Relaxed structures: Si3N4

Biaxial strain was applied to Si3N4 in the (001) plane. Positive strain is tensile. The atoms and the rest of the lattice relaxed, so that the only stress is the imposed one.

Si3N4 (Fd-3m), -1% biaxial strain in the (001) plane, relaxed in PBE (VASP):
{"group": "I4_1/amd", "origin": 2, "cell": {"a": 5.452, "c": 7.843}, "sites": [["N", "16h", 0, 0.0139, 0.7581], ["Si", "4b", 0, 0.25, 0.375], ["Si", "8c", 0, 0, 0]]}

Si3N4 (Fd-3m), -0.5% biaxial strain in the (001) plane, relaxed in PBE (VASP):
{"group": "I4_1/amd", "origin": 2, "cell": {"a": 5.479, "c": 7.815}, "sites": [["N", "16h", 0, 0.0144, 0.7578], ["Si", "4b", 0, 0.25, 0.375], ["Si", "8c", 0, 0, 0]]}

Si3N4 (Fd-3m), +0.5% biaxial strain in the (001) plane, relaxed in PBE (VASP):
{"group": "I4_1/amd", "origin": 2, "cell": {"a": 5.534, "c": 7.76}, "sites": [["N", "16h", 0, 0.0153, 0.7571], ["Si", "4b", 0, 0.25, 0.375], ["Si", "8c", 0, 0, 0]]}

Si3N4 (Fd-3m), +1% biaxial strain in the (001) plane, relaxed in PBE (VASP):
{"group": "I4_1/amd", "origin": 2, "cell": {"a": 5.562, "c": 7.733}, "sites": [["N", "16h", 0, 0.0158, 0.7567], ["Si", "4b", 0, 0.25, 0.375], ["Si", "8c", 0, 0, 0]]}

Si3N4 (Fd-3m), +1% biaxial strain in the (001) plane, other dimensions held, relaxed in PBE (VASP):
{"group": "I4_1/amd", "origin": 2, "cell": {"a": 5.562, "c": 7.788}, "sites": [["N", "16h", 0, 0.0155, 0.7572], ["Si", "4b", 0, 0.25, 0.375], ["Si", "8c", 0, 0, 0]]}
